Relaxed structures: MoPt2

Films of MoPt2 with (110) faces were cut to different thicknesses. Each has the bulk's composition, and bare surfaces. The in-plane lattice was held at the bulk's, and all atoms relaxed.

The (110) surface of MoPt2 (Immm), 6.8 Å film, relaxed in r2SCAN:
9
Lattice="4.802 0.0005 0 -2.3806 4.1703 0 0 0 17.5028" pbc="T T F"
Pt 3.121 2.645 6.488
Pt 0.749 4.021 6.488
Mo 0.769 1.324 6.608
Pt 4.01 1.329 8.751
Mo 1.588 2.735 8.751
Pt -0.834 4.141 8.751
Mo 2.407 4.145 10.894
Pt 2.426 1.448 11.015
Pt 0.055 2.825 11.015

The (110) surface of MoPt2 (Immm), 6.8 Å film, relaxed in PBEsol:
9
Lattice="4.7763 -0.0001 0 -2.3684 4.1477 0 0 0 17.5028" pbc="T T F"
Pt 3.112 2.644 6.507
Pt 0.753 4.014 6.507
Mo 0.767 1.321 6.609
Pt 3.99 1.32 8.751
Mo 1.579 2.72 8.751
Pt -0.832 4.119 8.751
Mo 2.391 4.118 10.893
Pt 2.405 1.426 10.996
Pt 0.045 2.795 10.996

The (110) surface of MoPt2 (Immm), 9.0 Å film, relaxed in r2SCAN:
12
Lattice="4.802 0.0005 0 -2.3806 4.1703 0 0 0 19.7543" pbc="T T F"
Pt 3.158 2.691 6.481
Pt 0.771 4.077 6.481
Mo 0.791 1.362 6.591
Mo 1.54 2.653 8.629
Pt 3.984 1.29 8.76
Pt -0.856 4.099 8.76
Pt 2.366 1.377 10.994
Pt 0.023 2.737 10.994
Mo 0.008 0.013 11.125
Mo 0.757 1.304 13.163
Pt 3.198 2.76 13.273
Pt 0.811 4.146 13.273

The (110) surface of MoPt2 (Immm), 9.0 Å film, relaxed in PBEsol:
12
Lattice="4.7763 -0.0001 0 -2.3684 4.1477 0 0 0 19.7543" pbc="T T F"
Pt 3.151 2.696 6.512
Pt 0.778 4.073 6.512
Mo 0.79 1.362 6.602
Mo 1.546 2.663 8.659
Pt 3.971 1.295 8.766
Pt -0.844 4.09 8.766
Pt 2.345 1.356 10.988
Pt 0.015 2.709 10.988
Mo 2.401 4.136 11.095
Mo 0.749 1.29 13.152
Pt 3.169 2.726 13.243
Pt 0.796 4.104 13.243

The (110) surface of MoPt2 (Immm), 11.3 Å film, relaxed in r2SCAN:
15
Lattice="4.802 0.0005 0 -2.3806 4.1703 0 0 0 22.0057" pbc="T T F"
Pt 3.151 2.682 6.475
Pt 0.767 4.066 6.475
Mo 0.783 1.349 6.584
Mo 1.569 2.703 8.66
Pt 3.995 1.3 8.751
Pt -0.852 4.114 8.751
Pt 2.344 1.336 11.003
Pt -0.002 2.698 11.003
Mo 2.382 4.102 11.003
Mo 0.773 1.331 13.346
Pt 3.149 2.734 13.255
Pt 0.813 4.09 13.255
Mo 1.559 2.685 15.422
Pt 3.993 1.352 15.531
Pt -0.806 4.138 15.531

The (110) surface of MoPt2 (Immm), 11.3 Å film, relaxed in PBEsol:
15
Lattice="4.7763 -0.0001 0 -2.3684 4.1477 0 0 0 22.0057" pbc="T T F"
Pt 3.139 2.678 6.507
Pt 0.769 4.054 6.507
Mo 0.778 1.339 6.6
Mo 1.568 2.7 8.688
Pt 3.978 1.301 8.762
Pt -0.843 4.099 8.762
Pt 2.332 1.328 11.003
Pt -0.003 2.683 11.003
Mo 2.368 4.079 11.003
Pt 3.127 2.71 13.244
Pt 0.803 4.06 13.244
Mo 0.761 1.311 13.317
Mo 1.551 2.672 15.405
Pt 3.966 1.333 15.498
Pt -0.809 4.105 15.498

The (110) surface of MoPt2 (Immm), 13.5 Å film, relaxed in r2SCAN:
18
Lattice="4.802 0.0005 0 -2.3806 4.1703 0 0 0 24.2571" pbc="T T F"
Pt 3.161 2.691 6.463
Pt 0.77 4.079 6.463
Mo 0.794 1.368 6.579
Mo 1.545 2.662 8.612
Pt 3.986 1.295 8.745
Pt -0.852 4.104 8.745
Pt 2.364 1.368 10.986
Pt 0.016 2.731 10.986
Mo 2.419 4.166 11.057
Mo 0.717 1.235 13.2
Pt 3.12 2.67 13.271
Pt 0.772 4.033 13.271
Pt 3.988 1.297 15.512
Pt -0.851 4.107 15.512
Mo 1.59 2.74 15.645
Mo 2.341 4.033 17.678
Pt 2.366 1.322 17.794
Pt -0.025 2.71 17.794

The (110) surface of MoPt2 (Immm), 13.5 Å film, relaxed in PBEsol:
18
Lattice="4.7763 -0.0001 0 -2.3684 4.1477 0 0 0 24.2571" pbc="T T F"
Pt 3.153 2.696 6.506
Pt 0.777 4.075 6.506
Mo 0.794 1.368 6.605
Mo 1.552 2.674 8.658
Pt 3.974 1.303 8.764
Pt -0.839 4.097 8.764
Pt 2.349 1.355 10.995
Pt 0.012 2.711 10.995
Mo 2.397 4.129 11.046
Mo 0.721 1.242 13.211
Pt 3.106 2.66 13.262
Pt 0.77 4.016 13.262
Pt 3.957 1.274 15.493
Pt -0.856 4.068 15.493
Mo 1.566 2.697 15.599
Mo 2.324 4.003 17.653
Pt 2.341 1.296 17.751
Pt -0.035 2.675 17.751
